Fe2Ni2AuCu (Pm)

The starting structure is that of FeNiCu (P3m1), with half of the Cu replaced by Au in one ordered arrangement.

PBE: plane-wave DFT, gave the structure
PET-OMat-S: machine-learned potential, relaxed for itself
r2SCAN: meta-GGA DFT, at the PBE geometry

Computing times, on virtual CPUs of a shared Intel Xeon (Granite Rapids) server
Method | k-points | One run
PBE | 8×14×6 | 55 s on 16 CPUs
r2SCAN | 8×14×6 | 2.4 min on 6 CPUs
PET-OMat-S | n/a | under 1 s on 1 CPU
One run is the wall time to compute the 6-atom cell from scratch, at fixed geometry with those k-points, plus any analysis of its bands, orbitals and charges, which differs between methods.

The density of states is a broadened average over interpolated bands, and can be 20% or more from the value at the Fermi level itself. Bulk Fe2Ni2AuCu was computed with parallel spins. At its relaxed geometry under PBE, the lower of two antiparallel starts ends within 15 meV per magnetic atom, so the true order is left open. The k-mesh alone can make changes of about 3% in the density of states, so its trend here is hardly resolved.

The crystal is monoclinic (Pm). Its primitive cell in JSON:
{"lattice_angstrom": [[4.4668, 0.0, -0.0443], [0.0, 2.6591, 0.0], [-0.0642, 0.0, 6.4263]], "species": ["Fe", "Fe", "Ni", "Ni", "Cu", "Au"], "fractional": [[0.9939, 0.0, 0.3454], [0.5045, 0.5, 0.3517], [0.1628, 0.5, 0.65], [0.6723, 0.0, 0.657], [0.8333, 0.5, 0.9981], [0.3332, 0.0, 0.9977]]}

At 0 K, PET-OMat-S finds no imaginary vibration in a supercell of 48 atoms. In PBE it is unstable against its elements.

Property | Method and value
Formation energy (eV/atom) | PBE gives 0.088, PET-OMat-S gives 0.086
Bulk modulus (GPa) | PET-OMat-S gives 155
Density of states within 0.4 eV of E_F (states/eV per atom) | PBE gives 0.89, r2SCAN gives 0.77